Tetragonal Pd5GeP from first principles

This crystal was derived from Pd5GaP (P4/mmm) by replacing Ga by Ge.

The geometry is from r2SCAN (500 eV cutoff) under symmetry constraints. Values from the hybrid HSE06 and PBEsol follow a separate relaxation.

Computing times, on virtual CPUs of a shared Intel Xeon server
Method | k-points | One run
r2SCAN | 9×9×6 | 77 s on 1 CPU
PBEsol | 9×9×6 | 45 s on 1 CPU
r2SCAN+rVV10+SOC | 9×9×6 | 94 s on 2 CPUs
HSE06 | 7×7×5 | 76 s on 4 CPUs
HSEsol | 7×7×5 | 68 s on 4 CPUs
One run is the wall time to compute the 7-atom cell from scratch, at fixed geometry with those k-points, plus any analysis of its bands, orbitals and charges, which differs between methods.

A machine-learned potential finds that this structure, once disturbed, distorts and gains at least 41 meV per atom. The formation energy's elemental references include orthorhombic P. HSE06 tends to make a metal's bands too wide and its moments too large, so a GGA is often nearer to measurement. The density of states is a broadened average over interpolated bands, and can be 20% or more from the value at the Fermi level itself.

The crystal is tetragonal (P4/mmm). Its primitive cell in JSON:
{"lattice_angstrom": [[3.895, 0.0, 0.0], [0.0, 3.895, 0.0], [0.0, 0.0, 6.8713]], "species": ["P", "Ge", "Pd", "Pd", "Pd", "Pd", "Pd"], "fractional": [[0.0, 0.0, 0.5], [0.5, 0.5, 0.0], [0.0, 0.0, 0.0], [0.0, 0.5, 0.293], [0.0, 0.5, 0.707], [0.5, 0.0, 0.293], [0.5, 0.0, 0.707]]}

Property | r2SCAN | HSE06 | PBEsol
Formation energy (eV/atom) | −0.464 | −0.622 | −0.506
Volume per atom (Å³) | 14.89 | 14.77 | 14.59
Bulk modulus (GPa) | n/a | n/a | 189
Density of states at E_F (states/eV per atom) | 0.43 | 0.38 | 0.43
Shear modulus (GPa) | n/a | n/a | 54

It has no band gap in r2SCAN. It has none in HSE06 or HSEsol either. The machine-learned potential SevenNet-0 disagrees on the shear modulus, giving 35 GPa.

At 0 K, PBEsol finds no imaginary vibration at the zone centre, though the machine-learned potential SevenNet-0 finds it unstable, with imaginary vibration in a supercell of 56 atoms (down to 39i cm⁻¹).